VWTiHf2N5 (Imm2)

This crystal was built from Cr2TiHf2N5 (Imm2; itself made from HfN by substitution) by replacing 50% of the Cr by W in an ordered pattern, then replacing Cr by V.

The geometry is from PBEsol (VASP, 520 eV cutoff) under symmetry constraints. Values from the machine-learned potential MACE-MPA-0 follow a separate relaxation.

Computing times, on virtual CPUs of a shared Intel Xeon server
Method | k-points | One run
PBEsol (VASP) | 11×11×11 | 2.4 min on 8 CPUs
r2SCAN (VASP) | 11×11×11 | 3.9 min on 8 CPUs
HSE06 (VASP) | 6×6×6 | 2.5 h on 16 CPUs
MACE-MPA-0 | n/a | under 1 s on 1 CPU
One run is the wall time to compute the 10-atom cell from scratch, at fixed geometry with those k-points, plus any analysis of its bands, orbitals and charges, which differs between methods.

A machine-learned potential finds that this structure, once disturbed, distorts and gains at least 22 meV per atom. The density of states is a broadened average over interpolated bands, and can be 20% or more from the value at the Fermi level itself.

Formation energy (eV/atom): PBEsol gives −1.420, MACE-MPA-0 gives −1.311
Volume per atom (Å³): PBEsol gives 10.14, MACE-MPA-0 gives 10.55
Density of states at E_F (states/eV per atom): PBEsol gives 0.45

It has no band gap in PBEsol, and the states at the Fermi level are mainly V d and W d.

At 0 K, MACE-MPA-0 finds it unstable, with imaginary vibration at the zone centre (down to 100i cm⁻¹).

data_VWTiHf2N5
_symmetry_space_group_name_H-M 'Imm2'
_symmetry_Int_Tables_number 44
_cell_length_a 3.06
_cell_length_b 4.318
_cell_length_c 15.35
_cell_angle_alpha 90
_cell_angle_beta 90
_cell_angle_gamma 90
loop_
_atom_site_label
_atom_site_fract_x
_atom_site_fract_y
_atom_site_fract_z
N1 0.5 0 0.2876
N2 0.5 0 0.104
N3 0 0.5 0.4028
N4 0 0.5 0.2033
N5 0 0.5 0.0025
Ti1 0 0 0.6093
W1 0 0 0.8021
V1 0 0 0.1905
Hf1 0 0 0.0059
Hf2 0 0 0.3921